Relaxed structures: Fe3Ni3Si2

Biaxial strain was applied to Fe3Ni3Si2 in the (100) plane. Positive strain is tensile. The atoms and the rest of the lattice relaxed, so that the only stress is the imposed one.

Fe3Ni3Si2 (Pmmm), spin-polarized, relaxed in PBE (GPAW):
{"group": "Pmmm", "cell": {"a": 3.447, "b": 3.64, "c": 7.113}, "sites": [["Fe", "1g", 0, 0.5, 0.5], ["Fe", "2t", 0.5, 0.5, 0.2537], ["Ni", "1b", 0.5, 0, 0], ["Ni", "1d", 0.5, 0, 0.5], ["Ni", "1e", 0, 0.5, 0], ["Si", "2q", 0, 0, 0.2466]]}

Fe3Ni3Si2 (Pmmm), -2% biaxial strain in the (100) plane, spin-polarized, relaxed in PBE (GPAW):
{"group": "Pmmm", "cell": {"a": 3.541, "b": 3.567, "c": 6.971}, "sites": [["Fe", "1g", 0, 0.5, 0.5], ["Fe", "2t", 0.5, 0.5, 0.2541], ["Ni", "1b", 0.5, 0, 0], ["Ni", "1d", 0.5, 0, 0.5], ["Ni", "1e", 0, 0.5, 0], ["Si", "2q", 0, 0, 0.2472]]}

Fe3Ni3Si2 (Pmmm), -1% biaxial strain in the (100) plane, spin-polarized, relaxed in PBE (GPAW):
{"group": "Pmmm", "cell": {"a": 3.496, "b": 3.603, "c": 7.042}, "sites": [["Fe", "1g", 0, 0.5, 0.5], ["Fe", "2t", 0.5, 0.5, 0.254], ["Ni", "1b", 0.5, 0, 0], ["Ni", "1d", 0.5, 0, 0.5], ["Ni", "1e", 0, 0.5, 0], ["Si", "2q", 0, 0, 0.2468]]}

Fe3Ni3Si2 (Pmmm), +1% biaxial strain in the (100) plane, spin-polarized, relaxed in PBE (GPAW):
{"group": "Pmmm", "cell": {"a": 3.395, "b": 3.676, "c": 7.184}, "sites": [["Fe", "1g", 0, 0.5, 0.5], ["Fe", "2t", 0.5, 0.5, 0.2534], ["Ni", "1b", 0.5, 0, 0], ["Ni", "1d", 0.5, 0, 0.5], ["Ni", "1e", 0, 0.5, 0], ["Si", "2q", 0, 0, 0.2465]]}

Fe3Ni3Si2 (Pmmm), +2% biaxial strain in the (100) plane, spin-polarized, relaxed in PBE (GPAW):
{"group": "Pmmm", "cell": {"a": 3.337, "b": 3.712, "c": 7.255}, "sites": [["Fe", "1g", 0, 0.5, 0.5], ["Fe", "2t", 0.5, 0.5, 0.253], ["Ni", "1b", 0.5, 0, 0], ["Ni", "1d", 0.5, 0, 0.5], ["Ni", "1e", 0, 0.5, 0], ["Si", "2q", 0, 0, 0.2464]]}

Fe3Ni3Si2 (Pmmm), +2% biaxial strain in the (100) plane, other dimensions held, spin-polarized, relaxed in PBE (GPAW):
{"group": "Pmmm", "cell": {"a": 3.447, "b": 3.712, "c": 7.255}, "sites": [["Fe", "1g", 0, 0.5, 0.5], ["Fe", "2t", 0.5, 0.5, 0.2536], ["Ni", "1b", 0.5, 0, 0], ["Ni", "1d", 0.5, 0, 0.5], ["Ni", "1e", 0, 0.5, 0], ["Si", "2q", 0, 0, 0.2462]]}
